Computed properties of ZrNiGe2Si2 (F222)

This crystal was modelled from TiNiGe2Si2 (F222; itself made from TiSi2 by substitution) by replacing Ti by V, then replacing V by Zr.

Method
GPAW relaxed the cell in PBE, with GPAW's PBE PAW data sets, plane waves to 600 eV, Gaussian smearing of 0.1 eV. A copy was also relaxed with the machine-learned potential PET-OMat-S and LDA (VASP).

Computing times, on virtual CPUs of a shared server
Method | k-points | One run
PBE (GPAW) | 10×10×10 | 4.8 min on 8 CPUs
LDA (VASP) | 10×10×10 | not given
PET-OMat-S | n/a | under 1 s on 1 CPU
One run is the wall time to compute the 6-atom cell from scratch, at fixed geometry with those k-points, plus any analysis of its bands, orbitals and charges, which differs between methods.

A machine-learned potential finds that this structure, once disturbed, distorts and gains at least 74 meV per atom. The density of states is a broadened average over interpolated bands, and can be 20% or more from the value at the Fermi level itself. The properties listed below are for a state with no moment on Ni.

Properties
Property | PBE | PET-OMat-S | LDA
Formation energy (eV/atom) | −0.116 | −0.139 | −0.177
Volume per atom (Å³) | 15.87 | 15.83 | 15.11
Density of states at E_F (states/eV per atom) | 0.58 | n/a | 0.56

It has no band gap in PBE.

Stability
At 0 K, PET-OMat-S finds it unstable, with imaginary vibration at the zone centre (down to 65i cm⁻¹).

Structure
The crystal is orthorhombic (F222). Its primitive cell in fractional coordinates:
a, b, c = 6.157, 5.241, 4.819 Å; α, β, γ = 75.35°, 55.44°, 49.22°
Si 0.0885 0.4115 0.0885
Si 0.4115 0.0885 0.4115
Zr 0.75 0.75 0.75
Ni 0.5 0.5 0.5
Ge 0.8305 0.1695 0.8305
Ge 0.1695 0.8305 0.1695